Ta5AlSiC3 (R3m)

This crystal was built from Hf5AlSiC3 (R3m; itself made from Ti5Al2C3 by substitution) by replacing Hf by Ta.

Method
We optimised the atoms and lattice with plane-wave PBEsol in VASP, keeping the symmetry. For comparison we relaxed it with the machine-learned potential SevenNet-l3i5.

Computing times, on virtual CPUs of a shared server
Method | k-points | One run
PBEsol (VASP) | 11×11×11 | 2.4 min on 4 CPUs
r2SCAN (VASP) | 11×11×11 | 3.1 min on 16 CPUs
SevenNet-l3i5 | n/a | under 1 s on 1 CPU
One run is the wall time to compute the 10-atom cell from scratch, at fixed geometry with those k-points, plus any analysis of its bands, orbitals and charges, which differs between methods.

The density of states is a broadened average over interpolated bands, and can be 20% or more from the value at the Fermi level itself. The formation energy's elemental references include diamond-cubic C.

Structure
data_Ta5AlSiC3
_symmetry_space_group_name_H-M 'R3m'
_symmetry_Int_Tables_number 160
_cell_length_a 3.101
_cell_length_b 3.101
_cell_length_c 47.673
_cell_angle_alpha 90
_cell_angle_beta 90
_cell_angle_gamma 120
loop_
_atom_site_label
_atom_site_fract_x
_atom_site_fract_y
_atom_site_fract_z
C1 0 0 0.1375
C2 0 0 0.8587
C3 0 0 0.0028
Al1 0 0 0.5977
Si1 0 0 0.4031
Ta1 0 0 0.4983
Ta2 0 0 0.218
Ta3 0 0 0.3105
Ta4 0 0 0.6955
Ta5 0 0 0.7778

Properties
Method | Formation energy (eV/atom) | Volume per atom (Å³) | Bulk modulus (GPa) | Density of states at E_F (states/eV per atom)
PBEsol | −0.602 | 13.24 | n/a | 0.34
SevenNet-l3i5 | −0.590 | 13.65 | 197 | n/a

It has no band gap in PBEsol, and the states at the Fermi level are mainly Ta d.

Stability
At 0 K, SevenNet-l3i5 finds no imaginary vibration in a supercell of 40 atoms.